Relaxed structures: Pb2TiSnO6

In Pb2TiSnO6, every Sn atom was replaced by Zr, Nb or Hf. Each began in the structure of Pb2TiSnO6, and the atoms and the lattice relaxed within its symmetry.

Pb2TiNbO6 (P4/mmm), unstable to distortion according to a learned potential, relaxed in PBE (GPAW):
{"group": "P4/mmm", "cell": {"a": 5.685, "c": 4.038}, "sites": [["Nb", "1a", 0, 0, 0], ["O", "1b", 0, 0, 0.5], ["O", "1d", 0.5, 0.5, 0.5], ["O", "4j", 0.2501, 0.2501, 0], ["Pb", "2e", 0, 0.5, 0.5], ["Ti", "1c", 0.5, 0.5, 0]]}
